Hf2Nb2N3 (I4/mmm)

The starting structure is that of Nb4N3 (I4/mmm), with half of the Nb replaced by Hf in one ordered arrangement.

Method
Our DFT code relaxed the cell in r2SCAN, with our DFT code's soft PAW datasets, plane waves to 500 eV, Gaussian smearing of 0.1 eV. A copy was also relaxed with PBEsol (our DFT code).

Computing times, on virtual CPUs of a shared AMD EPYC server
Method | k-points | One run
r2SCAN (our DFT code) | 12×12×12 | 95 s on 1 CPU
PBEsol (our DFT code) | 12×12×12 | 60 s on 1 CPU
r2SCAN+rVV10 (VASP) | 12×12×12 | not given
HSE06 (our DFT code) | 10×10×10 | 61 s on 12 CPUs
PBEsol+DMFT (w2dynamics) | 12×12×12 | not given
One run is the wall time to compute the 7-atom cell from scratch, at fixed geometry with those k-points, plus any analysis of its bands, orbitals and charges, which differs between methods. DMFT's k-points and times are for primitive cells, which can have fewer atoms, and one run covers its bands and all the iterations of its loop.

The resistivity is only the part that phonons cause in a perfect, ordered crystal, by the Boltzmann equation with harmonic phonons and no thermal expansion. In tests, half of 74 compounds measured 1.1 to 2 times r2SCAN's value, or 1.2 to 2.1 times PBEsol's, in part from their defects. A quarter measured more, carbides often several times as much, and a few about a third less than was computed. Spin-orbit coupling is left out, and can matter with Hf: in tests with Ta, W, Re, Ir and Pt, leaving it out put the resistivity 4 to 36% low. The mean over directions is the inverse of the mean conductivity, and is near a polycrystal's value.

Structure
{"space_group": "I4/mmm (No. 139)", "abc_angstrom": [4.476, 4.476, 8.766], "angles": [90, 90, 90], "sites": [["N", "4d", 0, 0.5, 0.25], ["N", "2a", 0, 0, 0], ["Nb", "4c", 0, 0.5, 0], ["Hf", "4e", 0, 0, 0.2464]]}

Stability
At 0 K, r2SCAN finds no imaginary vibration in a supercell of 448 atoms.

Properties
Formation energy (eV/atom): r2SCAN gives −1.460, PBEsol gives −1.470
Volume per atom (Å³): r2SCAN gives 12.55, PBEsol gives 12.32
Resistivity from phonons at 300 K (mean over directions), in μΩ cm: r2SCAN gives 27.3, PBEsol gives 22.4
Bulk modulus (GPa): PBEsol gives 264

It has no band gap in r2SCAN, and the states at the Fermi level are mainly Nb d and Hf d. It has none in HSE06 either. Dynamical mean-field theory (PBEsol+DMFT in w2dynamics; U = 3.1 eV and J = 0.48 eV on Nb d; a static U of 6 eV on N p) describes the paramagnet at 600 K. Such results depend on U and J, and some true Mott insulators stay metals. The paramagnet is a Fermi liquid. It has a mass enhancement of 1.1 and no large unscreened d moment.